Relaxed structures: K3FeF6

In K3FeF6, every Fe atom was replaced by Sc, Cr or Co. Each began in the structure of K3FeF6, and the atoms and the lattice relaxed within its symmetry.

K3ScF6 (Fm-3m), held on the lattice of K3FeF6, relaxed in PBEsol (GPAW):
{"group": "Fm-3m", "cell": {"a": 8.786}, "sites": [["F", "24e", 0, 0, 0.2263], ["K", "4b", 0, 0, 0.5], ["K", "8c", 0.25, 0.25, 0.25], ["Sc", "4a", 0, 0, 0]]}
